Relaxed structures: Hf2Nb3WN6

One point defect at a time was put into Hf2Nb3WN6: Nb vacancy (site 2 of 3); W-on-Hf antisite (site 1 of 2); W vacancy. The perfect cell has 48 atoms. Its lattice was held, and the atoms relaxed.

A neutral Nb vacancy (site 2 of 3) in Hf2Nb3WN6 (P3m1), 48-atom cell, relaxed in PBE:
{"group": "P3m1", "cell": {"a": 6.021, "c": 16.767}, "sites": [["Hf", "1a", 0, 0, 0.2519], ["Hf", "1a", 0, 0, 0.9181], ["Hf", "3d", 0.5001, 0.0002, 0.917], ["Hf", "3d", 0.5002, 0.0004, 0.2525], ["N", "1c", "2/3", "1/3", 0.0032], ["N", "1c", "2/3", "1/3", 0.1658], ["N", "1c", "2/3", "1/3", 0.3393], ["N", "1c", "2/3", "1/3", 0.5015], ["N", "1c", "2/3", "1/3", 0.6666], ["N", "1c", "2/3", "1/3", 0.8209], ["N", "3d", 0.1633, 0.3266, 0.8235], ["N", "3d", 0.1653, 0.3306, 0.3383], ["N", "3d", 0.1667, 0.3333, 0.1659], ["N", "3d", 0.1668, 0.3337, 0.0033], ["N", "3d", 0.1706, 0.3411, 0.5004], ["N", "3d", 0.1747, 0.3493, 0.6705], ["Nb", "1b", "1/3", "2/3", 0.0849], ["Nb", "1b", "1/3", "2/3", 0.418], ["Nb", "3d", 0.0071, 0.5035, 0.5788], ["Nb", "3d", 0.3314, 0.1657, 0.4206], ["Nb", "3d", 0.3335, 0.1668, 0.0847], ["W", "1b", "1/3", "2/3", 0.7503], ["W", "3d", 0.3309, 0.1655, 0.7438]]}

A neutral W-on-Hf antisite (site 1 of 2) in Hf2Nb3WN6 (P3m1), 48-atom cell, relaxed in PBE:
{"group": "P3m1", "cell": {"a": 6.021, "c": 16.767}, "sites": [["Hf", "1a", 0, 0, 0.9182], ["Hf", "3d", 0.0006, 0.5003, 0.918], ["Hf", "3d", 0.5004, 0.0007, 0.2505], ["N", "1c", "2/3", "1/3", 0.003], ["N", "1c", "2/3", "1/3", 0.165], ["N", "1c", "2/3", "1/3", 0.3368], ["N", "1c", "2/3", "1/3", 0.5013], ["N", "1c", "2/3", "1/3", 0.6684], ["N", "1c", "2/3", "1/3", 0.8249], ["N", "3d", 0.1632, 0.3264, 0.3353], ["N", "3d", 0.1635, 0.3271, 0.1663], ["N", "3d", 0.1663, 0.3326, 0.8247], ["N", "3d", 0.1666, 0.3332, 0.6684], ["N", "3d", 0.1668, 0.3336, 0.0035], ["N", "3d", 0.1672, 0.3343, 0.5007], ["Nb", "1a", 0, 0, 0.5819], ["Nb", "1b", "1/3", "2/3", 0.0843], ["Nb", "1b", "1/3", "2/3", 0.4167], ["Nb", "3d", 0.0001, 0.5, 0.5823], ["Nb", "3d", 0.3327, 0.1663, 0.0842], ["Nb", "3d", 0.3329, 0.1665, 0.4171], ["W", "1a", 0, 0, 0.2503], ["W", "1b", "1/3", "2/3", 0.7491], ["W", "3d", 0.3337, 0.1669, 0.749]]}

A neutral W vacancy in Hf2Nb3WN6 (P3m1), 48-atom cell, relaxed in PBE:
{"group": "P3m1", "cell": {"a": 6.021, "c": 16.767}, "sites": [["Hf", "1c", "2/3", "1/3", 0.2505], ["Hf", "1c", "2/3", "1/3", 0.9146], ["Hf", "3d", 0.1647, 0.3295, 0.9107], ["Hf", "3d", 0.1667, 0.3333, 0.2506], ["N", "1b", "1/3", "2/3", 0.1633], ["N", "1b", "1/3", "2/3", 0.3379], ["N", "1b", "1/3", "2/3", 0.504], ["N", "1b", "1/3", "2/3", 0.6722], ["N", "1b", "1/3", "2/3", 0.8261], ["N", "1b", "1/3", "2/3", 0.9988], ["N", "3d", 0.3287, 0.1643, 0.5029], ["N", "3d", 0.3297, 0.1649, 0.9998], ["N", "3d", 0.3336, 0.1668, 0.1633], ["N", "3d", 0.3337, 0.1668, 0.3378], ["N", "3d", 0.3474, 0.1737, 0.827], ["N", "3d", 0.3549, 0.1774, 0.6678], ["Nb", "1a", 0, 0, 0.082], ["Nb", "1a", 0, 0, 0.4189], ["Nb", "1c", "2/3", "1/3", 0.583], ["Nb", "3d", 0.0005, 0.5003, 0.4192], ["Nb", "3d", 0.0008, 0.5004, 0.0813], ["Nb", "3d", 0.1653, 0.3306, 0.5887], ["W", "3d", 0.5036, 0.0072, 0.7508]]}
